Crystal record: GeWO5 (Pm)

GeWO5 was modelled from SnWO5 (Pm; itself made from Ta2O5 by substitution) by replacing Sn by Hf, then replacing Hf by Ge.

r2SCAN: meta-GGA DFT (VASP), gave the structure
PBE0: hybrid DFT (VASP), at the r2SCAN geometry
PBEsol: plane-wave DFT (VASP), relaxed for itself
MACE-MPA-0: machine-learned potential, relaxed for itself

Computing times, on virtual CPUs of a shared Intel Xeon server
Method | k-points | One run
r2SCAN (VASP) | 4×7×4 | 4.5 min on 2 CPUs
PBEsol (VASP) | 4×7×4 | 3.8 min on 1 CPU
mBJ (VASP) | 4×7×4 | 32 min on 1 CPU
PBE0 (VASP) | 2×4×2 | 5.4 min on 12 CPUs
MACE-MPA-0 | n/a | under 1 s on 1 CPU
One run is the wall time to compute the 14-atom cell from scratch, at fixed geometry with those k-points, plus any analysis of its bands, orbitals and charges, which differs between methods.

Spin-orbit coupling is left out of the properties listed below, though the crystal holds W.

The crystal is monoclinic (Pm). Its primitive cell in extended XYZ format, in Å:
14
Lattice="0 -0.2659 5.9932 3.6314 0 0 0 7.2843 -0.0189" pbc="T T T"
O 1.816 1.565 5.988
O 1.816 5.623 0.068
O 1.816 3.484 2.644
O 1.816 7.07 3.374
O 0 1.893 4.069
O 0 3.699 0.68
O 0 6.188 1.758
O 0 4.553 4.151
O 0 7.025 5.155
O 0 1.458 1.828
Ge 0 1.537 5.919
Ge 0 3.22 2.732
W 0 5.114 5.851
W 0 0.096 3.143

Ge has 6 O at 1.82 to 2.11 Å; W has 6 O at 1.79 to 2.06 Å.

Property | Method and value
Band gap (eV) | r2SCAN gives 1.30, PBE0 gives 3.06, PBEsol gives 0.93
Formation energy (eV/atom) | r2SCAN gives −1.892, PBEsol gives −1.813
Volume per atom (Å³) | r2SCAN gives 11.32, PBEsol gives 11.35, MACE-MPA-0 gives 11.99
Bulk modulus (GPa) | MACE-MPA-0 gives 110
Harmonic-mean electron mass (m_e) | r2SCAN gives 0.700, PBEsol gives 0.662

In r2SCAN the gap is indirect; the valence edge is mainly O p; the conduction edge is mainly W d and Ge s.

At 0 K, MACE-MPA-0 finds it unstable, with imaginary vibration in a supercell of 56 atoms (down to 52i cm⁻¹).